Relaxed structures: KLaTiO4

Films of KLaTiO4 with (100) faces were cut to different thicknesses. Each has the bulk's composition, and bare surfaces. The in-plane lattice was held at the bulk's, and all atoms relaxed.

The (100) surface of KLaTiO4 (P4/nmm), 3.8 Å film, relaxed in PBEsol (GPAW):
14
Lattice="3.8218 0 0 0 13.4086 0 0 0 14.9093" pbc="T T F"
O 1.911 9.825 5.356
Ti 0 9.388 5.808
O 0 7.763 6.362
O 0 13.209 6.388
K 0 5.233 6.721
La 1.911 12.004 6.861
O 0 10.351 7.329
O 1.911 3.057 7.58
La 0 1.405 8.048
K 1.911 8.176 8.188
O 1.911 0.199 8.521
O 1.911 5.645 8.547
Ti 1.911 4.02 9.101
O 0 3.583 9.554

The (100) surface of KLaTiO4 (P4/nmm), 5.7 Å film, relaxed in PBEsol (GPAW):
21
Lattice="3.8218 0 0 0 13.4086 0 0 0 16.8186" pbc="T T F"
O 1.911 10.334 6.338
O 1.911 2.93 6.482
K 0 5.446 6.491
O 0 8.201 6.469
Ti 0 9.914 6.553
La 0 1.421 6.659
O 0 12.661 6.901
O 1.911 1.063 8.409
O 0 3.088 8.409
Ti 1.911 3.427 8.409
O 1.911 5.211 8.409
K 1.911 7.946 8.409
O 0 10.175 8.409
La 1.911 12.063 8.409
O 0 12.661 9.917
La 0 1.421 10.159
O 1.911 2.93 10.336
K 0 5.446 10.327
O 0 8.201 10.349
Ti 0 9.914 10.265
O 1.911 10.334 10.481

The (100) surface of KLaTiO4 (P4/nmm), 7.6 Å film, relaxed in PBEsol (GPAW):
28
Lattice="3.8218 0 0 0 13.4086 0 0 0 18.7279" pbc="T T F"
K 0 5.526 6.335
O 1.911 10.322 6.344
O 1.911 2.921 6.472
O 0 8.154 6.479
Ti 0 9.868 6.591
La 0 1.401 6.803
O 0 12.587 6.98
O 1.911 5.274 8.17
Ti 1.911 3.524 8.289
La 1.911 11.977 8.292
O 1.911 0.993 8.409
O 0 3.122 8.447
K 1.911 7.952 8.425
O 0 10.145 8.411
O 1.911 3.264 10.317
K 0 5.457 10.302
O 1.911 10.287 10.281
O 0 12.415 10.318
La 0 1.432 10.436
Ti 0 9.885 10.439
O 0 8.134 10.558
O 1.911 0.821 11.747
La 1.911 12.007 11.925
Ti 1.911 3.541 12.137
O 1.911 5.255 12.249
O 0 10.488 12.255
O 0 3.087 12.384
K 1.911 7.883 12.392

The (100) surface of KLaTiO4 (P4/nmm), 9.5 Å film, relaxed in PBEsol (GPAW):
35
Lattice="3.8218 0 0 0 13.4086 0 0 0 20.6372" pbc="T T F"
O 1.911 10.397 6.324
K 0 5.531 6.382
O 0 8.238 6.408
O 1.911 2.842 6.489
Ti 0 9.952 6.546
La 0 1.405 6.758
O 0 12.625 7.028
O 1.911 5.24 8.189
K 1.911 7.946 8.323
O 0 3.096 8.422
Ti 1.911 3.486 8.353
O 0 10.184 8.383
La 1.911 12.002 8.4
O 1.911 1.011 8.537
La 0 1.412 10.319
O 1.911 3.22 10.319
K 0 5.409 10.319
O 0 8.107 10.319
Ti 0 9.847 10.319
O 1.911 10.282 10.319
O 0 12.46 10.319
O 1.911 1.011 12.1
O 0 3.096 12.216
La 1.911 12.002 12.237
Ti 1.911 3.486 12.284
K 1.911 7.946 12.315
O 0 10.184 12.255
O 1.911 5.24 12.448
O 0 12.625 13.609
La 0 1.405 13.879
O 1.911 2.842 14.148
Ti 0 9.952 14.091
O 0 8.238 14.229
K 0 5.531 14.256
O 1.911 10.397 14.313
